Relaxed structures: LaC2

In LaC2, every C atom was replaced by Si, Ge or I. Each began in the structure of LaC2, and the atoms and the lattice relaxed within its symmetry.

LaSi2 (I4/mmm), unstable to distortion according to a learned potential, relaxed in PBEsol (GPAW):
{"group": "I4/mmm", "cell": {"a": 4.253, "c": 8.143}, "sites": [["La", "2a", 0, 0, 0], ["Si", "4e", 0, 0, 0.3628]]}

LaGe2 (I4/mmm), unstable to distortion according to a learned potential, relaxed in PBEsol (GPAW):
{"group": "I4/mmm", "cell": {"a": 4.308, "c": 8.293}, "sites": [["Ge", "4e", 0, 0, 0.3573], ["La", "2a", 0, 0, 0]]}
